Trigonal Y5Sc3As7P from first principles

Y5Sc3As7P was built from Y5Sc3As8 (R-3m) by replacing 12.5% of the As by P in an ordered pattern.

Method
The geometry is from r2SCAN (VASP, 450 eV cutoff) under symmetry constraints. Values from PBEsol (VASP) and the machine-learned potential PET-OMAD-S follow a separate relaxation.

Computing times, on virtual CPUs of a shared Intel Xeon server
Method | k-points | One run
r2SCAN (VASP) | 4×4×4 | 3.5 min on 4 CPUs
PBEsol (VASP) | 4×4×4 | 3.6 min on 2 CPUs
HSE06 (VASP) | 2×2×2 | 4.6 min on 16 CPUs
PET-OMAD-S | n/a | under 1 s on 1 CPU
One run is the wall time to compute the 16-atom cell from scratch, at fixed geometry with those k-points, plus any analysis of its bands, orbitals and charges, which differs between methods. Semilocal runs correct the energies, forces and stresses of HSE06 (VASP) for a coarse k-mesh, and a single run's time leaves them out.

The formation energy's elemental references include orthorhombic P.

Properties
Property | r2SCAN | PBEsol | PET-OMAD-S
Formation energy (eV/atom) | −1.738 | −1.509 | −1.519
Volume per atom (Å³) | 22.97 | 22.09 | 22.07
Bulk modulus (GPa) | 85 | 87 | 82
Shear modulus (GPa) | 58 | 54 | 52
Debye temperature from elasticity (K) | 390 | 376 | 368

It has no band gap in r2SCAN. It has none in HSE06 either.

Stability
At 0 K, PET-OMAD-S finds no imaginary vibration at the zone centre. Its r2SCAN energy of mixing from Y5Sc3As8 and Y5Sc3P8 in the R-3m structure is +5 meV/atom.

Structure
The crystal is trigonal (R3m). Its primitive cell in extended XYZ format, in Å:
16
Lattice="4.0213 2.3217 6.5595 -4.0213 2.3217 6.5595 0 -4.6434 6.5595" pbc="T T T"
Sc 0 2.296 6.546
Sc -1.988 -1.148 6.546
Sc 1.988 -1.148 6.546
P 0 0 5.005
As 0 0 14.662
As 1.971 -1.138 11.544
As -1.971 1.138 8.136
As 0 2.276 11.544
As 0 -2.276 8.136
As -1.971 -1.138 11.544
As 1.971 1.138 8.136
Y 0 0 0
Y 0 0 9.84
Y 0 -2.305 3.295
Y 1.997 1.153 3.295
Y -1.997 1.153 3.295